Relaxed structures: InGa3Se3S

In InGa3Se3S, one Ga atom in 12 (next to 1 In and 3 Se) was replaced by Zn or Ge. All runs used one cell of 32 atoms, in which the atoms and the lattice relaxed.

InGa3Se3S (P3m1), relaxed in PBE+D3(BJ) (GPAW):
{"group": "P3m1", "cell": {"a": 3.795, "c": 15.968}, "sites": [["Ga", "1a", 0, 0, 0.4169], ["Ga", "1a", 0, 0, 0.5706], ["Ga", "1b", "1/3", "2/3", 0.0891], ["In", "1b", "1/3", "2/3", 0.9257], ["S", "1c", "2/3", "1/3", 0.3538], ["Se", "1a", 0, 0, 0.1629], ["Se", "1a", 0, 0, 0.837], ["Se", "1c", "2/3", "1/3", 0.644]]}

Zn substituting for Ga (next to 1 In and 3 Se) in InGa3Se3S (P3m1), 1 in 12, spin-polarized, relaxed in PBE+D3(BJ) (GPAW):
{"group": "P3m1", "cell": {"a": 7.627, "c": 15.591}, "sites": [["Ga", "1a", 0, 0, 0.4141], ["Ga", "1a", 0, 0, 0.5719], ["Ga", "3d", 0.0004, 0.5002, 0.572], ["Ga", "3d", 0.0005, 0.5002, 0.4141], ["Ga", "3d", 0.1697, 0.3394, 0.0919], ["In", "1c", "2/3", "1/3", 0.93], ["In", "3d", 0.1685, 0.3371, 0.9241], ["S", "1b", "1/3", "2/3", 0.3509], ["S", "3d", 0.3335, 0.1667, 0.351], ["Se", "1a", 0, 0, 0.1613], ["Se", "1a", 0, 0, 0.8366], ["Se", "1b", "1/3", "2/3", 0.6465], ["Se", "3d", 0.0006, 0.5003, 0.1641], ["Se", "3d", 0.3334, 0.1667, 0.646], ["Se", "3d", 0.5017, 0.0033, 0.8343], ["Zn", "1c", "2/3", "1/3", 0.0959]]}

Ge substituting for Ga (next to 1 In and 3 Se) in InGa3Se3S (P3m1), 1 in 12, spin-polarized, relaxed in PBE+D3(BJ) (GPAW):
{"group": "P3m1", "cell": {"a": 7.62, "c": 15.954}, "sites": [["Ga", "1a", 0, 0, 0.4163], ["Ga", "1a", 0, 0, 0.5705], ["Ga", "3d", 0.1662, 0.3324, 0.0881], ["Ga", "3d", 0.5001, 0.0002, 0.5709], ["Ga", "3d", 0.5002, 0.0004, 0.4169], ["Ge", "1c", "2/3", "1/3", 0.0957], ["In", "1c", "2/3", "1/3", 0.9229], ["In", "3d", 0.1674, 0.3348, 0.9246], ["S", "1b", "1/3", "2/3", 0.3546], ["S", "3d", 0.3339, 0.1669, 0.3539], ["Se", "1a", 0, 0, 0.1623], ["Se", "1a", 0, 0, 0.8376], ["Se", "1b", "1/3", "2/3", 0.6438], ["Se", "3d", 0.0016, 0.5008, 0.8354], ["Se", "3d", 0.0106, 0.5053, 0.1651], ["Se", "3d", 0.3331, 0.1666, 0.6439]]}
